Cubic Mg4La4Al3CdIn4 from first principles

Mg4La4Al3CdIn4 was built from MgLaZnIn (F-43m) by replacing 25% of the Zn by Cd in an ordered pattern, then replacing Zn by Al.

How was it computed?
Structure relaxed by r2SCAN in our DFT code. Relaxed separately: PBEsol (our DFT code) and the machine-learned potential PET-OMat-S.

Computing times, on virtual CPUs of a shared AMD EPYC server
Method | k-points | One run
r2SCAN (our DFT code) | 4×4×4 | 71 s on 1 CPU
r2SCAN (VASP) | 4×4×4 | not given
PBEsol (our DFT code) | 4×4×4 | 38 s on 1 CPU
r2SCAN+SOC (our DFT code) | 4×4×4 | 1.7 min on 2 CPUs
HSE06 (our DFT code) | 4×4×4 | 1.9 min on 6 CPUs
PET-OMat-S | n/a | under 1 s on 1 CPU
One run is the wall time to compute the 16-atom cell from scratch, at fixed geometry with those k-points, plus any analysis of its bands, orbitals and charges, which differs between methods.

A machine-learned potential finds that this structure, once disturbed, distorts and gains at least 10 meV per atom. r2SCAN: This metal's shear constants change too much with the k-mesh or smearing to give. The density of states is a broadened average over interpolated bands, and can be 20% or more from the value at the Fermi level itself.

Where are the atoms?
The crystal is cubic (P-43m). Its primitive cell in POSCAR format:
Mg4La4Al3CdIn4
1.0
-7.409 0 0
0 0 -7.409
0 -7.409 0
Mg Cd Al In La
4 1 3 4 4
Direct
0.5017 0.5017 0.5017
0.5017 0.9983 0.9983
0.9983 0.5017 0.9983
0.9983 0.9983 0.5017
0.25 0.25 0.25
0.25 0.75 0.75
0.75 0.25 0.75
0.75 0.75 0.25
0.75 0.75 0.75
0.75 0.25 0.25
0.25 0.75 0.25
0.25 0.25 0.75
0.9977 0.9977 0.9977
0.9977 0.5023 0.5023
0.5023 0.9977 0.5023
0.5023 0.5023 0.9977

What is known of its stability?
At 0 K, PBEsol finds a vibration that is very soft or unstable.

What does the calculation predict?
Property | r2SCAN | PBEsol | PET-OMat-S
Formation energy (eV/atom) | −0.338 | −0.307 | −0.310
Volume per atom (Å³) | 25.42 | 24.56 | 25.55
Bulk modulus (GPa) | 50 | 53 | 49
Density of states within 0.4 eV of E_F (states/eV per atom) | 0.47 | 0.51 | n/a

It has no band gap in r2SCAN. It has none in HSE06 either. GAM in the program VASP disagrees on the formation energy, giving −0.126 eV/atom.